Relaxed structures: Pb2WO5

In Pb2WO5, every Pb atom was replaced by Ge, Sr or Sn. Each began in the structure of Pb2WO5, and the atoms and the lattice relaxed within its symmetry.

Sn2WO5 (C2/m), held on the lattice of Pb2WO5, relaxed in PBEsol (VASP):
{"group": "C2/m", "cell": {"a": 14.166, "b": 5.812, "c": 7.338, "beta": 112.74}, "sites": [["O", "4g", 0, 0.2499, 0], ["O", "4i", 0.0907, 0, 0.3993], ["O", "4i", 0.204, 0.5, 0.2824], ["O", "8j", 0.1334, 0.2487, 0.7786], ["Sn", "4i", 0.0013, 0.5, 0.2432], ["Sn", "4i", 0.128, 0, 0.1277], ["W", "4i", 0.1628, 0, 0.6659]]}
